Relaxed structures: Pb3ZrTi2O9

One point defect at a time was put into Pb3ZrTi2O9: Ti vacancy; Zr-on-Ti antisite. The perfect cell has 30 atoms. Its lattice was held, and the atoms relaxed.

Pb3ZrTi2O9 (Cmm2), relaxed in PBEsol (VASP):
{"group": "Cmm2", "cell": {"a": 5.583, "b": 16.746, "c": 4.248}, "sites": [["O", "2b", 0, 0.5, 0.9649], ["O", "4c", 0.25, 0.25, 0.5117], ["O", "4e", 0, 0.1709, 0.0052], ["O", "8f", 0.2396, 0.0872, 0.5069], ["Pb", "2a", 0, 0, 0.8727], ["Pb", "4e", 0, 0.3296, 0.878], ["Ti", "4e", 0, 0.1689, 0.421], ["Zr", "2b", 0, 0.5, 0.4321]]}

A neutral Ti vacancy in Pb3ZrTi2O9 (Cmm2), 30-atom cell, relaxed in PBEsol (VASP):
29
Lattice="5.5827 0 4.2479 -5.5827 0 4.2479 2.7914 -8.373 0" pbc="T T T"
Ti -0.236 -2.717 1.543
O 1.627 -1.789 1.934
O 1.417 -7.118 1.963
O 0.846 -4.228 2.047
O 4.243 -7.159 2.313
O 4.042 -3.845 2.42
O -1.243 -1.434 2.44
Pb 0.191 -5.826 3.268
Pb 2.42 -3.206 3.645
O -1.882 -5.364 3.694
Pb 2.658 -8.174 3.82
Pb 5.137 -5.494 3.753
Pb -2.727 -2.958 4.123
O 5.484 -2.392 4.094
O 2.885 -0.786 4.083
O 0.025 -7.886 4.196
O 2.083 -5.532 4.358
Pb -2.527 -7.584 4.507
O 0.516 -3.078 4.536
O 3.753 -3.892 5.497
O -1.092 -1.358 5.755
O 4.242 -6.917 5.895
Zr 2.715 -0.181 5.98
Ti 2.59 -5.505 6.219
Ti 0.069 -2.654 6.331
Zr -2.614 -0.103 6.305
O 1.574 -1.609 6.698
O 1.531 -6.962 6.766
O 1.351 -4.3 6.869

A neutral Zr-on-Ti antisite in Pb3ZrTi2O9 (Cmm2), 30-atom cell, relaxed in PBEsol (VASP):
30
Lattice="5.5827 0 4.2479 -5.5827 0 4.2479 2.7914 -8.373 0" pbc="T T T"
Zr 2.795 -5.541 1.843
Ti -0.021 -2.796 1.784
O -1.413 -4.164 2.131
O 1.425 -6.998 2.235
O 1.318 -4.141 2.168
O 4.263 -4.142 2.227
O -1.357 -1.463 2.209
O 1.328 -1.448 2.194
O 4.197 -6.971 2.281
Pb -0.086 -5.494 3.727
Pb 5.667 -5.524 3.737
Pb -2.796 -2.849 3.712
Pb -0.004 -0.072 3.749
Pb 2.805 -2.783 3.786
O -2.759 -5.554 4.124
O 2.895 -0.078 4.104
O -2.88 -0.023 4.097
O 2.759 -5.457 4.238
O -0.008 -2.875 4.257
O 5.578 -2.775 4.263
Ti 2.787 -5.543 6.02
Ti 0.019 -2.822 6.028
Zr -2.776 -0.025 6.07
Zr 2.767 -0.007 6.085
O 4.135 -6.905 6.302
O 1.445 -6.909 6.351
O 1.399 -4.177 6.421
O -1.319 -1.458 6.367
O 1.349 -1.476 6.377
Pb -0.017 -0.006 7.95
